Magnetic moments of Mg8CoNiO10 (P1)

The starting structure is that of CoZn4O5 (P3m1), with the Co on one of its sites replaced by Ni, and Zn replaced by Mg.

VASP relaxed the atoms and the lattice in PBE+U, with PBE PAW potentials (O, Mg, Co, Ni_pv), a 520 eV cutoff, Gaussian smearing of 0.05 eV, U = 3.32 eV on Co d, U = 6.2 eV on Ni d and 8×8×1 k-points along the computed cell's own vectors. r2SCAN was run once at that geometry, with no U, from the same starting spins. The spins are collinear and spin–orbit coupling is left out, so no moment has an orbital part. An atom's moment is the part within a sphere round it, so the atoms' moments needn't add up to the cell's. In a test, such moments on V to Ni lay typically 0.2 to 0.4 μB from measured ordered moments. In a test, a search of spin orders like the one below ended with antiparallel spins for three in four known antiferromagnets, and with parallel ones for seven in eight ferromagnets.

Computing times, on virtual CPUs of a shared server
Method | k-points | Work | Runs | Total CPU time
PBE+U (VASP) | 8×8×1 | 1 cell of 20 atoms, relaxed | 14 | 9.1 h
r2SCAN (VASP) | 8×8×1 | 1 cell of 20 atoms, fixed geometry | 1 | 3.3 h
A total includes any relaxation, mostly from another method's geometry, and further runs for band edges, spin states, other properties or references, whose cells and meshes can differ.

The relaxed crystal lies within 0.1 Å of the higher symmetry P3m1. In a test of crystals so near a higher symmetry, about one in twenty had stopped over 1 meV per atom short of its minimum. The PBE+U formation energy is against the pure elements, each relaxed by the same method but with no U on Co or Ni. It includes the fitted corrections of Wang et al. (2021) that the Materials Project uses: −0.687 eV for each O, −1.638 eV for each Co and −2.541 eV for each Ni. In a test on known compounds, such values lay typically 0.05 eV per atom from measured enthalpies, and over 0.18 in one case of ten. It doesn't show whether the crystal is stable against other compounds.

Property | Method and value
Net spin moment of the 20-atom cell | PBE+U gives 1.00 μB, r2SCAN gives 1.00 μB
Formation energy | PBE+U gives −2.629 eV/atom
Volume | PBE+U gives 12.15 Å³ per atom

In PBE+U the state given has antiparallel spins that don't cancel, and a gap at the computed k-points. Its spins started with sizes of 4 μB on Co and 3 μB on Ni. The crystal was first relaxed from a start with parallel spins, and one other pattern of signs was then tried at that geometry. That lay 3 meV per atom of Co or Ni below the first state, so it was relaxed in its turn and was taken further. The first had parallel spins, with a net moment of 5.01 μB for this cell. So small a difference leaves the true order open. While the symmetry was kept, the lowest of these states had partly filled d levels and no gap. So it was relaxed again with no symmetry, which lets the d orbitals fill otherwise. That lowered it by 40 meV per atom, and gave the structure and values here. The orders weren't compared again. Any distortions of under 0.02 Å were then averaged out. The crystal started in the space group P3m1 and ended in P1. That change may belong to this one state at 0 K, and need not be seen in a sample.

The crystal is triclinic (P1). Its 20-atom cell in JSON:
{"lattice_angstrom": [[3.3047, 0.007, 0.0001], [-1.6463, 2.8817, -0.0022], [0.0007, -0.0192, 25.48]], "species": ["O", "O", "O", "O", "O", "O", "O", "O", "O", "O", "Mg", "Mg", "Mg", "Mg", "Mg", "Mg", "Mg", "Mg", "Co", "Ni"], "fractional": [[0.9978, 0.9963, 0.0212], [0.9994, 0.9987, 0.2215], [0.0006, 0.0012, 0.4215], [0.0013, 0.0037, 0.6215], [0.9952, 0.9912, 0.8204], [0.3319, 0.6612, 0.1215], [0.3332, 0.6637, 0.3215], [0.3343, 0.6663, 0.5214], [0.3349, 0.6688, 0.7202], [0.3297, 0.6577, 0.9193], [0.9985, 0.9965, 0.0999], [0.9998, 0.9991, 0.3002], [0.0009, 0.0016, 0.5001], [0.0013, 0.0037, 0.7002], [0.9963, 0.9929, 0.8991], [0.3325, 0.6627, 0.2002], [0.3337, 0.6653, 0.4001], [0.3345, 0.6678, 0.6001], [0.3309, 0.6602, 0.9982], [0.3291, 0.6525, 0.7987]]}

Spin moments in μB, in the same order of atoms:
PBE+U: 0.13 0.00 0.00 0.00 −0.07 0.01 0.00 0.00 −0.03 0.04 0.00 0.00 0.00 0.00 0.00 0.00 0.00 0.00 2.70 −1.81
r2SCAN: 0.18 0.00 0.00 0.00 −0.14 0.01 0.00 0.00 −0.06 0.05 0.00 0.00 0.00 0.00 0.00 0.00 0.00 0.00 2.64 −1.69